Crystal record: Hg2PbGeO6 (R-3)

Hg2PbGeO6 was derived from HgSnO3 (R3c; itself made from Al2O3 by substitution) by replacing Sn by Pb, then making a 1 + 1 superlattice of Pb and Ge (0001) planes (on the ordered crystal's own axes).

Method
PBEsol: plane-wave DFT (VASP), gave the structure
MACE-MPA-0: machine-learned potential, relaxed for itself
revPBE: plane-wave DFT (Quantum ESPRESSO), relaxed for itself

Computing times, on virtual CPUs of a shared server
Method | k-points | One run
PBEsol (VASP) | 7×7×7 | not given
revPBE (Quantum ESPRESSO) | 7×7×7 | 92 s on 6 CPUs
r2SCAN (GPAW) | 7×7×7 | not given
MACE-MPA-0 | n/a | 1.2 s on 1 CPU
One run is the wall time to compute the 10-atom cell from scratch, at fixed geometry with those k-points, plus any analysis of its bands, orbitals and charges, which differs between methods.

Structure
The crystal is trigonal, R-3 (No. 148, hexagonal axes), with a = 5.573 Å, c = 13.766 Å. Its sites are O 18f (0.2573, 0.3047, 0.0795); Ge 3a (0, 0, 0); Pb 3b (0, 0, 1/2); Hg 6c (0, 0, 0.2498). Hg has 3 O at 2.21 Å; Ge has 6 O at 1.92 Å; Pb has 6 O at 2.20 Å.

Properties
Property | PBEsol | MACE-MPA-0 | revPBE
Formation energy (eV/atom) | −0.889 | −0.918 | n/a
Volume per atom (Å³) | 12.34 | 12.96 | 13.18
Bulk modulus (GPa) | n/a | 142 | n/a

It has no band gap in PBEsol.

Stability
At 0 K, MACE-MPA-0 finds no imaginary vibration in a supercell of 80 atoms.